Crystal record: SnPd2Te4Se2 (P3m1)

SnPd2Te4Se2 was modelled from TiPd2Te4Se2 (P3m1; itself made from PdTe2 by substitution) by replacing Ti by Sn.

Structure relaxed by PBE+D3(BJ) in the program VASP.

Computing times, on virtual CPUs of a shared server
Method | k-points | One run
PBE+D3(BJ) (VASP) | 9×9×2 | 3.7 min on 1 CPU
One run is the wall time to compute the 9-atom cell from scratch, at fixed geometry with those k-points, plus any analysis of its bands, orbitals and charges, which differs between methods.

The density of states is a broadened average over interpolated bands, and can be 20% or more from the value at the Fermi level itself.

Formation energy (eV/atom): PBE+D3(BJ) gives −0.252
Volume per atom (Å³): PBE+D3(BJ) gives 24.08
Density of states at E_F (states/eV per atom): PBE+D3(BJ) gives 0.46

It has no band gap in PBE+D3(BJ).

The crystal is trigonal (P3m1). Its primitive cell in POSCAR format:
SnPd2Te4Se2
1.0
2.0074 -3.477 0
-4.0149 0 0
0 0 -15.5247
Sn Se Pd Te
1 2 2 4
Direct
0 0 0.6725
0.3333 0.6667 0.9337
0.3333 0.6667 0.2357
0 0 0.0104
0 0 0.3128
0.6667 0.3333 0.7891
0.3333 0.6667 0.5487
0.6667 0.3333 0.4007
0.6667 0.3333 0.0965